Relaxed structures: ZnWO4

In a sheet of ZnWO4, every W atom was replaced by Se or Te. Each began in the structure of ZnWO4, and the atoms and the in-plane lattice relaxed within its symmetry.

A sheet of ZnWO4, relaxed in PBEsol (GPAW):
12
Lattice="4.8005 -0.0255 0 -0.4987 4.7421 0 0 0 17.4471" pbc="T T F"
O 3.367 2.608 6.516
O 0.686 4.48 6.516
Zn 2.276 1.173 7.267
W -0.374 3.557 7.595
O 3.724 0.156 8.153
O 0.827 2.19 8.153
O 3.475 2.527 9.294
O 0.578 4.561 9.294
W -0.125 1.186 9.852
Zn 2.026 3.544 10.181
O 3.616 0.237 10.931
O 0.935 2.109 10.931

A sheet of ZnSeO4, unstable to distortion according to a learned potential, relaxed in PBEsol (GPAW):
12
Lattice="4.8427 -0.2271 0 -0.6992 4.5955 0 0 0 17.2037" pbc="T T F"
O 3.357 2.4 6.49
O 0.436 4.267 6.49
Zn 2.247 1.035 7.221
Se -0.524 3.447 7.608
O 3.767 -0.099 8.089
O 0.726 2.17 8.089
O 3.417 2.199 9.114
O 0.377 4.468 9.114
Se -0.175 1.149 9.595
Zn 1.897 3.333 9.983
O 3.707 0.102 10.714
O 0.786 1.969 10.714

A sheet of ZnTeO4, relaxed in PBEsol (GPAW):
12
Lattice="4.8896 -0.2004 0 -0.6793 4.8279 0 0 0 17.3817" pbc="T T F"
O 3.322 2.534 6.468
O 0.549 4.507 6.468
Zn 2.275 1.107 7.123
Te -0.51 3.621 7.684
O 3.778 0.025 8.151
O 0.772 2.189 8.151
O 3.439 2.439 9.23
O 0.432 4.603 9.23
Te -0.17 1.207 9.698
Zn 1.935 3.521 10.258
O 3.662 0.12 10.914
O 0.888 2.093 10.914

A sheet of ZnTeO4, held on the lattice of ZnWO4, relaxed in PBEsol (GPAW):
12
Lattice="4.8001 -0.0254 0 -0.4986 4.7422 0 0 0 17.4471" pbc="T T F"
O 3.347 2.645 6.477
O 0.705 4.443 6.477
Zn 2.275 1.173 7.07
Te -0.374 3.557 7.679
O 3.703 0.223 8.182
O 0.848 2.123 8.182
O 3.454 2.594 9.265
O 0.598 4.494 9.265
Te -0.125 1.186 9.768
Zn 2.026 3.544 10.377
O 3.597 0.274 10.97
O 0.954 2.072 10.97
